Computed properties of Fe5Pt4Mn (Pmmm)

This crystal was modelled from Fe5Pt4Ni (Pmmm) by replacing Ni by Mn.

How was it computed?
The geometry is from PBEsol (Quantum ESPRESSO, 45 Ry cutoff) under symmetry constraints. Single-point runs followed with r2SCAN (VASP). Values from the machine-learned potential MACE-MPA-0 follow a separate relaxation.

Computing times, on virtual CPUs of a shared Intel Xeon server
Method | k-points | One run
PBEsol (Quantum ESPRESSO) | 13×9×3 | 9.1 min on 16 CPUs
r2SCAN (VASP) | 13×9×3 | not given
MACE-MPA-0 | n/a | under 1 s on 1 CPU
PBEsol+DMFT (w2dynamics) | 14×10×4 | not given
One run is the wall time to compute the 10-atom cell from scratch, at fixed geometry with those k-points, plus any analysis of its bands, orbitals and charges, which differs between methods. DMFT's k-points and times are for primitive cells, which can have fewer atoms, and one run covers its bands and all the iterations of its loop.

The formation energy's elemental references include antiferromagnetic fcc Mn. The density of states is a broadened average over interpolated bands, and can be 20% or more from the value at the Fermi level itself. The spins were started parallel, and another order may lie lower.

Where are the atoms?
{"space_group": "Pmmm (No. 47)", "abc_angstrom": [2.668, 3.655, 13.299], "angles": [90, 90, 90], "sites": [["Fe", "1a", 0, 0, 0], ["Fe", "2q", 0, 0, 0.2049], ["Fe", "2q", 0, 0, 0.4073], ["Mn", "1h", 0.5, 0.5, 0.5], ["Pt", "2t", 0.5, 0.5, 0.1019], ["Pt", "2t", 0.5, 0.5, 0.3079]]}

What does the calculation predict?
Property | PBEsol | MACE-MPA-0 | r2SCAN
Formation energy (eV/atom) | −0.094 | −0.161 | n/a
Spin moment per atom (μB) | 1.68 | n/a | 2.03
Volume per atom (Å³) | 12.96 | 13.70 | n/a
Bulk modulus (GPa) | n/a | 169 | n/a
Density of states at E_F (states/eV per atom) | 1.17 | n/a | 0.57

It has no band gap in PBEsol, and the states at the Fermi level are mainly Fe d and Mn d. In VASP, PBEsol gives a density of states at E_F of 1.01 states/eV per atom. Dynamical mean-field theory (PBEsol+DMFT in w2dynamics; U = 6.6 eV and J = 0.82 eV on Fe d; U = 6 eV and J = 0.76 eV on Mn d) describes the paramagnet at 600 K. Such results depend on U and J. The paramagnet is a bad metal, in which d electrons of Fe and Mn scatter too strongly to form quasiparticles, so it has no mass enhancement. It has unscreened d moments of up to 2.8 μB.

What is known of its stability?
At 0 K, MACE-MPA-0 finds no imaginary vibration in a supercell of 80 atoms.